Relaxed structures: BiPd

One point defect at a time was put into BiPd: Pd vacancy; Pd interstitial. The perfect cell has 32 atoms. Its lattice was held, and the atoms relaxed.

A neutral Pd vacancy in BiPd (P63/mmc), 32-atom cell, relaxed in r2SCAN (VASP):
{"group": "P-3m1", "cell": {"a": 8.546, "c": 11.482}, "sites": [["Bi", "2d", "1/3", "2/3", 0.1279], ["Bi", "2d", "1/3", "2/3", 0.6266], ["Bi", "6i", 0.1646, 0.3292, 0.8771], ["Bi", "6i", 0.1659, 0.3319, 0.3738], ["Pd", "1b", 0, 0, 0.5], ["Pd", "2c", 0, 0, 0.2441], ["Pd", "3e", 0, 0.5, 0], ["Pd", "3f", 0, 0.5, 0.5], ["Pd", "6i", 0.0067, 0.5033, 0.7505]]}

A neutral Pd vacancy in BiPd (P63/mmc), 32-atom cell, relaxed in PBE (Quantum ESPRESSO):
{"group": "P-3m1", "cell": {"a": 8.628, "c": 11.518}, "sites": [["Bi", "2d", "1/3", "2/3", 0.1277], ["Bi", "2d", "1/3", "2/3", 0.6265], ["Bi", "6i", 0.1642, 0.3284, 0.8774], ["Bi", "6i", 0.1662, 0.3323, 0.3737], ["Pd", "1b", 0, 0, 0.5], ["Pd", "2c", 0, 0, 0.2447], ["Pd", "3e", 0, 0.5, 0], ["Pd", "3f", 0, 0.5, 0.5], ["Pd", "6i", 0.0064, 0.5032, 0.7507]]}

A neutral Pd interstitial in BiPd (P63/mmc), 32-atom cell, relaxed in r2SCAN (VASP):
{"group": "P-6m2", "cell": {"a": 8.546, "c": 11.482}, "sites": [["Bi", "1e", "2/3", "1/3", 0], ["Bi", "1f", "2/3", "1/3", 0.5], ["Bi", "2g", 0, 0, 0.2548], ["Bi", "3j", 0.1795, 0.359, 0], ["Bi", "3k", 0.1666, 0.3333, 0.5], ["Bi", "6n", 0.5021, 0.0042, 0.2523], ["Pd", "1a", 0, 0, 0], ["Pd", "2h", "1/3", "2/3", 0.1385], ["Pd", "2h", "1/3", "2/3", 0.379], ["Pd", "6n", 0.3324, 0.1662, 0.3757], ["Pd", "6n", 0.3378, 0.1689, 0.1251]]}

A neutral Pd interstitial in BiPd (P63/mmc), 32-atom cell, relaxed in PBE (Quantum ESPRESSO):
{"group": "P3m1", "cell": {"a": 8.628, "c": 11.518}, "sites": [["Bi", "1a", 0, 0, 0.1186], ["Bi", "1a", 0, 0, 0.6295], ["Bi", "1c", "2/3", "1/3", 0.3741], ["Bi", "1c", "2/3", "1/3", 0.874], ["Bi", "3d", 0.1669, 0.3338, 0.8741], ["Bi", "3d", 0.1796, 0.3591, 0.374], ["Bi", "3d", 0.5023, 0.0046, 0.1221], ["Bi", "3d", 0.5023, 0.0046, 0.626], ["Pd", "1a", 0, 0, 0.3741], ["Pd", "1b", "1/3", "2/3", 0.2357], ["Pd", "1b", "1/3", "2/3", 0.5124], ["Pd", "1b", "1/3", "2/3", 0.7528], ["Pd", "1b", "1/3", "2/3", 0.9953], ["Pd", "3d", 0.3328, 0.1664, 0.9982], ["Pd", "3d", 0.3328, 0.1664, 0.7499], ["Pd", "3d", 0.3366, 0.1683, 0.499], ["Pd", "3d", 0.3366, 0.1683, 0.2491]]}
